Relaxed structures: Ga2O3

In Ga2O3, one Ga atom in 16 was replaced by Cr, Te or Pt. All runs used one cell of 40 atoms, in which the atoms and the lattice relaxed.

Cr substituting for Ga in Ga2O3 (R-3c), 1 in 16, spin-polarized, relaxed in r2SCAN:
{"group": "R3", "cell": {"a": 9.971, "c": 13.447}, "sites": [["Cr", "3a", 0, 0, 0.6513], ["Ga", "3a", 0, 0, 0.1446], ["Ga", "3a", 0, 0, 0.3555], ["Ga", "3a", 0, 0, 0.8574], ["Ga", "9b", 0.0014, 0.5001, 0.1448], ["Ga", "9b", 0.1668, 0.3337, 0.6881], ["Ga", "9b", 0.1669, 0.833, 0.978], ["Ga", "9b", 0.1669, 0.3338, 0.1889], ["O", "9b", 0.0002, 0.1518, 0.2498], ["O", "9b", 0.0003, 0.3482, 0.7495], ["O", "9b", 0.0147, 0.8332, 0.0831], ["O", "9b", 0.0152, 0.6814, 0.583], ["O", "9b", 0.0153, 0.182, 0.5827], ["O", "9b", 0.1525, 0.152, 0.7499], ["O", "9b", 0.1664, 0.4854, 0.5831], ["O", "9b", 0.1666, 0.6817, 0.0829]]}

Cr substituting for Ga in Ga2O3 (R-3c), 1 in 16, spin-polarized, relaxed in PBEsol:
{"group": "R3", "cell": {"a": 9.998, "c": 13.447}, "sites": [["Cr", "3a", 0, 0, 0.6514], ["Ga", "3a", 0, 0, 0.1442], ["Ga", "3a", 0, 0, 0.3558], ["Ga", "3a", 0, 0, 0.8575], ["Ga", "9b", 0.0013, 0.5001, 0.1445], ["Ga", "9b", 0.1666, 0.3333, 0.6883], ["Ga", "9b", 0.1668, 0.8331, 0.9778], ["Ga", "9b", 0.167, 0.3342, 0.1894], ["O", "9b", 0.0002, 0.3485, 0.7497], ["O", "9b", 0.0003, 0.1516, 0.2499], ["O", "9b", 0.0151, 0.8331, 0.0831], ["O", "9b", 0.0156, 0.181, 0.5831], ["O", "9b", 0.0157, 0.6817, 0.5828], ["O", "9b", 0.1516, 0.151, 0.7494], ["O", "9b", 0.1662, 0.4848, 0.5829], ["O", "9b", 0.1666, 0.6821, 0.0829]]}

Cr substituting for Ga in Ga2O3 (R-3c), 1 in 16, spin-polarized, relaxed in r2SCAN+rVV10:
{"group": "R3", "cell": {"a": 9.952, "c": 13.405}, "sites": [["Cr", "3a", 0, 0, 0.6512], ["Ga", "3a", 0, 0, 0.1445], ["Ga", "3a", 0, 0, 0.3556], ["Ga", "3a", 0, 0, 0.8575], ["Ga", "9b", 0.0014, 0.5001, 0.1447], ["Ga", "9b", 0.1668, 0.3337, 0.6882], ["Ga", "9b", 0.1669, 0.8331, 0.9779], ["Ga", "9b", 0.1669, 0.8331, 0.189], ["O", "9b", 0.0002, 0.1518, 0.2498], ["O", "9b", 0.0003, 0.3482, 0.7495], ["O", "9b", 0.0148, 0.8333, 0.0831], ["O", "9b", 0.0152, 0.6814, 0.583], ["O", "9b", 0.0153, 0.1819, 0.5827], ["O", "9b", 0.1525, 0.152, 0.7499], ["O", "9b", 0.1664, 0.4854, 0.583], ["O", "9b", 0.1666, 0.6818, 0.0829]]}

Cr substituting for Ga in Ga2O3 (R-3c), 1 in 16, spin-polarized, relaxed in HSE06:
{"group": "R3", "cell": {"a": 9.963, "c": 13.446}, "sites": [["Cr", "3a", 0, 0, 0.6517], ["Ga", "3a", 0, 0, 0.1446], ["Ga", "3a", 0, 0, 0.3554], ["Ga", "3a", 0, 0, 0.8576], ["Ga", "9b", 0.0014, 0.5001, 0.1449], ["Ga", "9b", 0.1667, 0.3336, 0.688], ["Ga", "9b", 0.1669, 0.833, 0.9781], ["Ga", "9b", 0.1669, 0.3339, 0.1889], ["O", "9b", 0.0002, 0.1519, 0.2498], ["O", "9b", 0.0002, 0.3482, 0.7496], ["O", "9b", 0.0147, 0.8332, 0.0831], ["O", "9b", 0.0152, 0.6814, 0.5829], ["O", "9b", 0.0153, 0.1818, 0.5827], ["O", "9b", 0.1523, 0.1517, 0.7497], ["O", "9b", 0.1664, 0.4854, 0.5831], ["O", "9b", 0.1666, 0.6817, 0.0829]]}

Te substituting for Ga in Ga2O3 (R-3c), 1 in 16, relaxed in r2SCAN:
{"group": "R3", "cell": {"a": 10.112, "c": 13.486}, "sites": [["Ga", "3a", 0, 0, 0.1471], ["Ga", "3a", 0, 0, 0.359], ["Ga", "3a", 0, 0, 0.8474], ["Ga", "9b", 0.0024, 0.5, 0.6421], ["Ga", "9b", 0.0106, 0.5074, 0.8531], ["Ga", "9b", 0.1664, 0.3379, 0.477], ["Ga", "9b", 0.1688, 0.8291, 0.6915], ["O", "9b", 0.0028, 0.3521, 0.7494], ["O", "9b", 0.0033, 0.6544, 0.2537], ["O", "9b", 0.0054, 0.8416, 0.7555], ["O", "9b", 0.0142, 0.2096, 0.5839], ["O", "9b", 0.0164, 0.8369, 0.0849], ["O", "9b", 0.151, 0.0034, 0.2515], ["O", "9b", 0.1658, 0.6802, 0.0871], ["O", "9b", 0.1713, 0.4911, 0.5836], ["Te", "3a", 0, 0, 0.6068]]}

Te substituting for Ga in Ga2O3 (R-3c), 1 in 16, relaxed in PBEsol:
{"group": "R3", "cell": {"a": 10.177, "c": 13.534}, "sites": [["Ga", "3a", 0, 0, 0.1469], ["Ga", "3a", 0, 0, 0.3575], ["Ga", "3a", 0, 0, 0.8614], ["Ga", "9b", 0.0077, 0.5062, 0.8539], ["Ga", "9b", 0.1638, 0.3342, 0.4762], ["Ga", "9b", 0.1676, 0.8319, 0.9762], ["Ga", "9b", 0.1711, 0.3449, 0.6893], ["O", "9b", 0.0022, 0.3522, 0.749], ["O", "9b", 0.0041, 0.8483, 0.7498], ["O", "9b", 0.0144, 0.2064, 0.5834], ["O", "9b", 0.0166, 0.6832, 0.5839], ["O", "9b", 0.0167, 0.8362, 0.0839], ["O", "9b", 0.1497, 0.0013, 0.2509], ["O", "9b", 0.1669, 0.6805, 0.0865], ["O", "9b", 0.168, 0.4894, 0.5827], ["Te", "3a", 0, 0, 0.6366]]}

Te substituting for Ga in Ga2O3 (R-3c), 1 in 16, relaxed in r2SCAN+rVV10:
{"group": "R3", "cell": {"a": 10.094, "c": 13.435}, "sites": [["Ga", "3a", 0, 0, 0.1468], ["Ga", "3a", 0, 0, 0.3591], ["Ga", "3a", 0, 0, 0.8474], ["Ga", "9b", 0.0024, 0.5003, 0.642], ["Ga", "9b", 0.0105, 0.5073, 0.8534], ["Ga", "9b", 0.1664, 0.3379, 0.4768], ["Ga", "9b", 0.1691, 0.8294, 0.6916], ["O", "9b", 0.0027, 0.3522, 0.7495], ["O", "9b", 0.0034, 0.6543, 0.2536], ["O", "9b", 0.0055, 0.8418, 0.7552], ["O", "9b", 0.0141, 0.2099, 0.5843], ["O", "9b", 0.0164, 0.8368, 0.0848], ["O", "9b", 0.151, 0.0035, 0.2515], ["O", "9b", 0.1657, 0.6802, 0.0871], ["O", "9b", 0.1713, 0.4912, 0.5835], ["Te", "3a", 0, 0, 0.6067]]}

Te substituting for Ga in Ga2O3 (R-3c), 1 in 16, relaxed in HSE06:
{"group": "R3", "cell": {"a": 10.104, "c": 13.48}, "sites": [["Ga", "3a", 0, 0, 0.1473], ["Ga", "3a", 0, 0, 0.3594], ["Ga", "3a", 0, 0, 0.8472], ["Ga", "9b", 0.0025, 0.4996, 0.642], ["Ga", "9b", 0.0105, 0.5075, 0.8532], ["Ga", "9b", 0.1662, 0.3379, 0.4769], ["Ga", "9b", 0.1685, 0.8288, 0.6915], ["O", "9b", 0.0029, 0.6545, 0.2539], ["O", "9b", 0.0031, 0.3521, 0.7492], ["O", "9b", 0.0048, 0.8414, 0.7549], ["O", "9b", 0.0142, 0.2086, 0.5837], ["O", "9b", 0.0165, 0.837, 0.085], ["O", "9b", 0.1509, 0.0032, 0.2517], ["O", "9b", 0.166, 0.6802, 0.0876], ["O", "9b", 0.1712, 0.4908, 0.5833], ["Te", "3a", 0, 0, 0.6074]]}

Pt substituting for Ga in Ga2O3 (R-3c), 1 in 16, spin-polarized, relaxed in r2SCAN:
{"group": "R3", "cell": {"a": 10.026, "c": 13.507}, "sites": [["Ga", "3a", 0, 0, 0.1455], ["Ga", "3a", 0, 0, 0.356], ["Ga", "3a", 0, 0, 0.8589], ["Ga", "9b", 0.003, 0.5029, 0.8544], ["Ga", "9b", 0.003, 0.4994, 0.1438], ["Ga", "9b", 0.1667, 0.3345, 0.9775], ["Ga", "9b", 0.1686, 0.8308, 0.6873], ["O", "9b", 0.0005, 0.6524, 0.2511], ["O", "9b", 0.0015, 0.3485, 0.7479], ["O", "9b", 0.003, 0.843, 0.7543], ["O", "9b", 0.0159, 0.1935, 0.5797], ["O", "9b", 0.016, 0.8348, 0.0836], ["O", "9b", 0.151, 0.0006, 0.2498], ["O", "9b", 0.1674, 0.4874, 0.5836], ["O", "9b", 0.1677, 0.6826, 0.0835], ["Pt", "3a", 0, 0, 0.6498]]}

Pt substituting for Ga in Ga2O3 (R-3c), 1 in 16, spin-polarized, relaxed in PBEsol:
{"group": "R3", "cell": {"a": 10.06, "c": 13.509}, "sites": [["Ga", "3a", 0, 0, 0.1451], ["Ga", "3a", 0, 0, 0.3562], ["Ga", "3a", 0, 0, 0.8599], ["Ga", "9b", 0.0025, 0.5025, 0.8549], ["Ga", "9b", 0.003, 0.4997, 0.1436], ["Ga", "9b", 0.1671, 0.3348, 0.9772], ["Ga", "9b", 0.169, 0.338, 0.6878], ["O", "9b", 0, 0.6515, 0.2504], ["O", "9b", 0.0011, 0.3491, 0.7484], ["O", "9b", 0.003, 0.8443, 0.7534], ["O", "9b", 0.016, 0.1913, 0.5805], ["O", "9b", 0.0163, 0.8348, 0.0833], ["O", "9b", 0.1506, 0.0003, 0.2498], ["O", "9b", 0.1667, 0.4862, 0.5833], ["O", "9b", 0.1675, 0.6829, 0.0833], ["Pt", "3a", 0, 0, 0.6507]]}

Pt substituting for Ga in Ga2O3 (R-3c), 1 in 16, spin-polarized, relaxed in r2SCAN+rVV10:
{"group": "R3", "cell": {"a": 10.009, "c": 13.462}, "sites": [["Ga", "3a", 0, 0, 0.1453], ["Ga", "3a", 0, 0, 0.3561], ["Ga", "3a", 0, 0, 0.859], ["Ga", "9b", 0.0029, 0.4994, 0.1437], ["Ga", "9b", 0.0029, 0.5028, 0.8545], ["Ga", "9b", 0.1668, 0.3345, 0.9773], ["Ga", "9b", 0.1687, 0.8309, 0.6875], ["O", "9b", 0.0005, 0.6523, 0.251], ["O", "9b", 0.0014, 0.3486, 0.7481], ["O", "9b", 0.0031, 0.843, 0.7541], ["O", "9b", 0.0159, 0.1934, 0.5799], ["O", "9b", 0.016, 0.8349, 0.0835], ["O", "9b", 0.151, 0.0006, 0.2498], ["O", "9b", 0.1673, 0.4873, 0.5835], ["O", "9b", 0.1676, 0.6825, 0.0836], ["Pt", "3a", 0, 0, 0.6496]]}
